Nb2Zn (I4/mmm)

Nb2Zn was derived from Nb2In (I4/mmm) by replacing In by Zn.

Structure relaxed by r2SCAN in our DFT code. Relaxed separately: PBEsol (our DFT code).

Computing times, on virtual CPUs of a shared AMD EPYC server
Method | k-points | One run
r2SCAN (our DFT code) | 10×10×10 | 23 s on 1 CPU
PBEsol (our DFT code) | 10×10×10 | 16 s on 1 CPU
MS-PBEl (VASP) | 10×10×10 | not given
MS2 (GPAW) | 10×10×10 | not given
HSE06 (our DFT code) | 8×8×8 | 39 s on 2 CPUs
HISS (our DFT code) | 8×8×8 | 41 s on 2 CPUs
RPA@r2SCAN (VASP) | n/a | not given
PBEsol+DMFT (w2dynamics) | 16×16×16 | not given
One run is the wall time to compute the 3-atom cell from scratch, at fixed geometry with those k-points, plus any analysis of its bands, orbitals and charges, which differs between methods. The RPA's time for a cell covers about twenty starts of its program, on the primitive cell and several k-meshes, which count as one run. DMFT's k-points and times are for primitive cells, which can have fewer atoms, and one run covers its bands and all the iterations of its loop.

The plasma energy is the unscreened one, from the bands' slopes on the Fermi surface, which was sampled on a fine grid of its own, and not on the k-mesh. It is not the plasmon's energy, which is shifted by transitions between bands. Among metals that have been measured, Drude fits to optical data mostly come within 10% of such values for simple and noble metals. They are up to about 40% lower for transition metals and their compounds, and lower still for strongly correlated ones. The mean over directions is a root mean square. The resistivity is only the part that phonons cause in a perfect, ordered crystal, by the Boltzmann equation with harmonic phonons and no thermal expansion. In tests, half of 74 compounds measured 1.1 to 2 times r2SCAN's value, or 1.2 to 2.1 times PBEsol's, in part from their defects. A quarter measured more, carbides often several times as much, and a few about a third less than was computed. With a mean free path under about 3 nm a real metal's resistivity begins to saturate. That is left out, and may be why PBEsol puts titanium's and vanadium's about 25% high. Vanadium's is 60% high in r2SCAN, which makes its coupling too strong. The mean over directions is the inverse of the mean conductivity, and is near a polycrystal's value.

The crystal is tetragonal (I4/mmm). Its primitive cell in extended XYZ format, in Å:
3
Lattice="0 -3.4309 0 -3.4309 0 0 1.7154 -1.7154 -4.2599" pbc="T T T"
Nb -1.715 -1.715 -1.369
Nb 0 -3.431 -2.89
Zn 0 0 0

Formation energy (eV/atom): r2SCAN gives 0.023, PBEsol gives 0.035
Volume per atom (Å³): r2SCAN gives 16.71, PBEsol gives 16.35
Resistivity from phonons at 300 K (mean over directions), in μΩ cm: r2SCAN gives 48.6, PBEsol gives 42.2
Drude plasma energy (mean over directions), in eV: r2SCAN gives 3.94, PBEsol gives 4.01

It has no band gap in r2SCAN, and the states at the Fermi level are mainly Nb d. It has none in HSE06 or HISS either. Dynamical mean-field theory (PBEsol+DMFT in w2dynamics; U = 3 eV and J = 0.48 eV on Nb d) describes the paramagnet at 600 K. Such results depend on U and J. The paramagnet is a Fermi liquid. It has a mass enhancement of 1.1 and no large unscreened d moment.

At 0 K, r2SCAN finds no imaginary vibration in a supercell of 192 atoms. In r2SCAN it is unstable against its elements. The RPA's numerical error is about 5 meV per atom in a crystal with a clear gap and 15 in one without, or at times three times that, so it doesn't resolve smaller differences. In RPA@r2SCAN (VASP), at the r2SCAN geometry, this crystal's formation energy from the elements is 0.030 eV/atom.